Relaxed structures: Sr3Ca3GeO8

Biaxial strain was applied to Sr3Ca3GeO8 in the (001) plane. Positive strain is tensile. The atoms and the rest of the lattice relaxed, so that the only stress is the imposed one.

Sr3Ca3GeO8 (C2/m), relaxed in r2SCAN+D3(BJ):
{"group": "C2/m", "cell": {"a": 9.668, "b": 9.684, "c": 6.785, "beta": 134.21}, "sites": [["Ca", "2c", 0, 0, 0.5], ["Ca", "4f", 0.25, 0.25, 0.5], ["Ge", "2a", 0, 0, 0], ["O", "4g", 0, 0.2039, 0], ["O", "4h", 0, 0.2441, 0.5], ["O", "4i", 0.1958, 0, 0.9908], ["O", "4i", 0.2043, 0, 0.4171], ["Sr", "2d", 0, 0.5, 0.5], ["Sr", "4e", 0.25, 0.25, 0]]}

Sr3Ca3GeO8 (C2/m), -3% biaxial strain in the (001) plane, relaxed in r2SCAN:
{"group": "C2/m", "cell": {"a": 9.411, "b": 9.429, "c": 6.773, "beta": 132.78}, "sites": [["Ca", "2c", 0, 0, 0.5], ["Ca", "4f", 0.25, 0.25, 0.5], ["Ge", "2a", 0, 0, 0], ["O", "4g", 0, 0.2062, 0], ["O", "4h", 0, 0.2437, 0.5], ["O", "4i", 0.1996, 0, 0.9918], ["O", "4i", 0.2012, 0, 0.4119], ["Sr", "2d", 0, 0.5, 0.5], ["Sr", "4e", 0.25, 0.25, 0]]}

Sr3Ca3GeO8 (C2/m), -3% biaxial strain in the (001) plane, relaxed in PBEsol:
{"group": "C2/m", "cell": {"a": 9.364, "b": 9.385, "c": 6.745, "beta": 132.82}, "sites": [["Ca", "2c", 0, 0, 0.5], ["Ca", "4f", 0.25, 0.25, 0.5], ["Ge", "2a", 0, 0, 0], ["O", "4g", 0, 0.2079, 0], ["O", "4h", 0, 0.2438, 0.5], ["O", "4i", 0.2016, 0, 0.992], ["O", "4i", 0.2022, 0, 0.4138], ["Sr", "2d", 0, 0.5, 0.5], ["Sr", "4e", 0.25, 0.25, 0]]}

Sr3Ca3GeO8 (C2/m), -3% biaxial strain in the (001) plane, relaxed in r2SCAN+D3(BJ):
{"group": "C2/m", "cell": {"a": 9.378, "b": 9.394, "c": 6.743, "beta": 132.8}, "sites": [["Ca", "2c", 0, 0, 0.5], ["Ca", "4f", 0.25, 0.25, 0.5], ["Ge", "2a", 0, 0, 0], ["O", "4g", 0, 0.2068, 0], ["O", "4h", 0, 0.2437, 0.5], ["O", "4i", 0.1999, 0, 0.9916], ["O", "4i", 0.2014, 0, 0.4122], ["Sr", "2d", 0, 0.5, 0.5], ["Sr", "4e", 0.25, 0.25, 0]]}

Sr3Ca3GeO8 (C2/m), -1.5% biaxial strain in the (001) plane, relaxed in r2SCAN:
{"group": "C2/m", "cell": {"a": 9.556, "b": 9.575, "c": 6.792, "beta": 133.51}, "sites": [["Ca", "2c", 0, 0, 0.5], ["Ca", "4f", 0.25, 0.25, 0.5], ["Ge", "2a", 0, 0, 0], ["O", "4g", 0, 0.2048, 0], ["O", "4h", 0, 0.244, 0.5], ["O", "4i", 0.1974, 0, 0.9914], ["O", "4i", 0.2029, 0, 0.4148], ["Sr", "2d", 0, 0.5, 0.5], ["Sr", "4e", 0.25, 0.25, 0]]}

Sr3Ca3GeO8 (C2/m), -1.5% biaxial strain in the (001) plane, relaxed in PBEsol:
{"group": "C2/m", "cell": {"a": 9.509, "b": 9.53, "c": 6.762, "beta": 133.54}, "sites": [["Ca", "2c", 0, 0, 0.5], ["Ca", "4f", 0.25, 0.25, 0.5], ["Ge", "2a", 0, 0, 0], ["O", "4g", 0, 0.2064, 0], ["O", "4h", 0, 0.2441, 0.5], ["O", "4i", 0.1996, 0, 0.9915], ["O", "4i", 0.2038, 0, 0.4166], ["Sr", "2d", 0, 0.5, 0.5], ["Sr", "4e", 0.25, 0.25, 0]]}

Sr3Ca3GeO8 (C2/m), -1.5% biaxial strain in the (001) plane, relaxed in r2SCAN+D3(BJ):
{"group": "C2/m", "cell": {"a": 9.523, "b": 9.539, "c": 6.763, "beta": 133.52}, "sites": [["Ca", "2c", 0, 0, 0.5], ["Ca", "4f", 0.25, 0.25, 0.5], ["Ge", "2a", 0, 0, 0], ["O", "4g", 0, 0.2052, 0], ["O", "4h", 0, 0.2439, 0.5], ["O", "4i", 0.1978, 0, 0.9912], ["O", "4i", 0.2031, 0, 0.4152], ["Sr", "2d", 0, 0.5, 0.5], ["Sr", "4e", 0.25, 0.25, 0]]}

Sr3Ca3GeO8 (C2/m), +1.5% biaxial strain in the (001) plane, relaxed in r2SCAN:
{"group": "C2/m", "cell": {"a": 9.689, "b": 9.866, "c": 6.836, "beta": 133.94}, "sites": [["Ca", "2c", 0, 0, 0.5], ["Ca", "4e", 0.25, 0.25, 0], ["Ge", "2a", 0, 0, 0], ["O", "4g", 0, 0.2024, 0], ["O", "4h", 0, 0.2445, 0.5], ["O", "4i", 0.1937, 0, 0.397], ["O", "4i", 0.2048, 0, 0.9922], ["Sr", "2d", 0, 0.5, 0.5], ["Sr", "4f", 0.25, 0.25, 0.5]]}

Sr3Ca3GeO8 (C2/m), +1.5% biaxial strain in the (001) plane, relaxed in PBEsol:
{"group": "C2/m", "cell": {"a": 9.642, "b": 9.82, "c": 6.806, "beta": 133.97}, "sites": [["Ca", "2c", 0, 0, 0.5], ["Ca", "4e", 0.25, 0.25, 0], ["Ge", "2a", 0, 0, 0], ["O", "4g", 0, 0.204, 0], ["O", "4h", 0, 0.2447, 0.5], ["O", "4i", 0.1957, 0, 0.401], ["O", "4i", 0.2059, 0, 0.9923], ["Sr", "2d", 0, 0.5, 0.5], ["Sr", "4f", 0.25, 0.25, 0.5]]}

Sr3Ca3GeO8 (C2/m), +1.5% biaxial strain in the (001) plane, relaxed in r2SCAN+D3(BJ):
{"group": "C2/m", "cell": {"a": 9.653, "b": 9.829, "c": 6.81, "beta": 133.92}, "sites": [["Ca", "2c", 0, 0, 0.5], ["Ca", "4e", 0.25, 0.25, 0], ["Ge", "2a", 0, 0, 0], ["O", "4g", 0, 0.2028, 0], ["O", "4h", 0, 0.2444, 0.5], ["O", "4i", 0.1939, 0, 0.3975], ["O", "4i", 0.2052, 0, 0.9921], ["Sr", "2d", 0, 0.5, 0.5], ["Sr", "4f", 0.25, 0.25, 0.5]]}

Sr3Ca3GeO8 (C2/m), +3% biaxial strain in the (001) plane, relaxed in r2SCAN:
{"group": "C2/m", "cell": {"a": 9.614, "b": 10.012, "c": 6.862, "beta": 133.28}, "sites": [["Ca", "2c", 0, 0, 0.5], ["Ca", "4e", 0.25, 0.25, 0], ["Ge", "2a", 0, 0, 0], ["O", "4g", 0, 0.2016, 0], ["O", "4h", 0, 0.2448, 0.5], ["O", "4i", 0.1919, 0, 0.394], ["O", "4i", 0.2053, 0, 0.993], ["Sr", "2d", 0, 0.5, 0.5], ["Sr", "4f", 0.25, 0.25, 0.5]]}

Sr3Ca3GeO8 (C2/m), +3% biaxial strain in the (001) plane, relaxed in PBEsol:
{"group": "C2/m", "cell": {"a": 9.568, "b": 9.965, "c": 6.832, "beta": 133.32}, "sites": [["Ca", "2c", 0, 0, 0.5], ["Ca", "4e", 0.25, 0.25, 0], ["Ge", "2a", 0, 0, 0], ["O", "4g", 0, 0.2031, 0], ["O", "4h", 0, 0.245, 0.5], ["O", "4i", 0.1939, 0, 0.3981], ["O", "4i", 0.2065, 0, 0.9931], ["Sr", "2d", 0, 0.5, 0.5], ["Sr", "4f", 0.25, 0.25, 0.5]]}

Sr3Ca3GeO8 (C2/m), +3% biaxial strain in the (001) plane, relaxed in r2SCAN+D3(BJ):
{"group": "C2/m", "cell": {"a": 9.581, "b": 9.975, "c": 6.837, "beta": 133.27}, "sites": [["Ca", "2c", 0, 0, 0.5], ["Ca", "4e", 0.25, 0.25, 0], ["Ge", "2a", 0, 0, 0], ["O", "4g", 0, 0.2019, 0], ["O", "4h", 0, 0.2447, 0.5], ["O", "4i", 0.1921, 0, 0.3945], ["O", "4i", 0.2058, 0, 0.9928], ["Sr", "2d", 0, 0.5, 0.5], ["Sr", "4f", 0.25, 0.25, 0.5]]}

Sr3Ca3GeO8 (C2/m), +3% biaxial strain in the (001) plane, other dimensions held, relaxed in r2SCAN:
{"group": "C2/m", "cell": {"a": 9.769, "b": 10.012, "c": 6.913, "beta": 133.73}, "sites": [["Ca", "2c", 0, 0, 0.5], ["Ca", "4e", 0.25, 0.25, 0], ["Ge", "2a", 0, 0, 0], ["O", "4g", 0, 0.2013, 0], ["O", "4h", 0, 0.2449, 0.5], ["O", "4i", 0.1924, 0, 0.3943], ["O", "4i", 0.2036, 0, 0.9927], ["Sr", "2d", 0, 0.5, 0.5], ["Sr", "4f", 0.25, 0.25, 0.5]]}

Sr3Ca3GeO8 (C2/m), +3% biaxial strain in the (001) plane, other dimensions held, relaxed in PBEsol:
{"group": "C2/m", "cell": {"a": 9.722, "b": 9.965, "c": 6.883, "beta": 133.76}, "sites": [["Ca", "2c", 0, 0, 0.5], ["Ca", "4e", 0.25, 0.25, 0], ["Ge", "2a", 0, 0, 0], ["O", "4g", 0, 0.2029, 0], ["O", "4h", 0, 0.2451, 0.5], ["O", "4i", 0.1944, 0, 0.3984], ["O", "4i", 0.2047, 0, 0.9928], ["Sr", "2d", 0, 0.5, 0.5], ["Sr", "4f", 0.25, 0.25, 0.5]]}

Sr3Ca3GeO8 (C2/m), +3% biaxial strain in the (001) plane, other dimensions held, relaxed in r2SCAN+D3(BJ):
{"group": "C2/m", "cell": {"a": 9.73, "b": 9.975, "c": 6.885, "beta": 133.7}, "sites": [["Ca", "2c", 0, 0, 0.5], ["Ca", "4e", 0.25, 0.25, 0], ["Ge", "2a", 0, 0, 0], ["O", "4g", 0, 0.2017, 0], ["O", "4h", 0, 0.2448, 0.5], ["O", "4i", 0.1926, 0, 0.3948], ["O", "4i", 0.2041, 0, 0.9925], ["Sr", "2d", 0, 0.5, 0.5], ["Sr", "4f", 0.25, 0.25, 0.5]]}
